Crystal record: Tl2Al2P2SbAs (Pm)

Tl2Al2P2SbAs was built from InAlPAs (Pmm2; itself made from InAs by substitution) by replacing In by Tl, then making a 2 + 2 superlattice of As and Sb (010) planes ({100} on the underlying tetragonal axes).

Method
We optimised the atoms and lattice with plane-wave r2SCAN in VASP, keeping the symmetry. For comparison we relaxed it with PBEsol (VASP) and the machine-learned potential PET-OMat-S+D3(BJ).

Computing times, on virtual CPUs of a shared Intel Xeon server
Method | k-points | One run
r2SCAN (VASP) | 6×3×2 | not given
r2SCAN (GPAW) | 6×3×2 | 5.4 min on 8 CPUs
PBEsol (VASP) | 6×3×2 | not given
MS1 (VASP) | 6×3×2 | not given
HSEsol (VASP) | 3×2×1 | not given
PET-OMat-S+D3(BJ) | n/a | under 1 s on 1 CPU
One run is the wall time to compute the 16-atom cell from scratch, at fixed geometry with those k-points, plus any analysis of its bands, orbitals and charges, which differs between methods.

The formation energy's elemental references include orthorhombic P.

Structure
The crystal is monoclinic (Pm). Its primitive cell in POSCAR format:
Tl2Al2P2SbAs
1.0
-4.1936 0 0
0 -0.0021 -8.484
0 -11.9979 -0.0029
Al P Sb As Tl
4 4 2 2 4
Direct
0 0.736 0.87
0 0.2616 0.8672
0.5 0.0135 0.1216
0.5 0.4883 0.1061
0.5 0.7441 0.7667
0.5 0.2546 0.767
0 0.0052 0.5092
0 0.4959 0.5077
0 0.0017 0.9895
0.5 0.7461 0.234
0 0.4958 0.9903
0.5 0.256 0.2322
0.5 0.0014 0.6402
0.5 0.4976 0.6345
0 0.7502 0.3896
0 0.2519 0.3743

Properties
Property | Method and value
Formation energy (eV/atom) | r2SCAN gives −0.150, PBEsol gives −0.035, PET-OMat-S+D3(BJ) gives −0.011
Volume per atom (Å³) | r2SCAN gives 26.68, PBEsol gives 26.44, PET-OMat-S+D3(BJ) gives 26.49
Bulk modulus (GPa) | PET-OMat-S+D3(BJ) gives 57

It has no band gap in r2SCAN.

Stability
At 0 K, PET-OMat-S+D3(BJ) finds no imaginary vibration in a supercell of 32 atoms.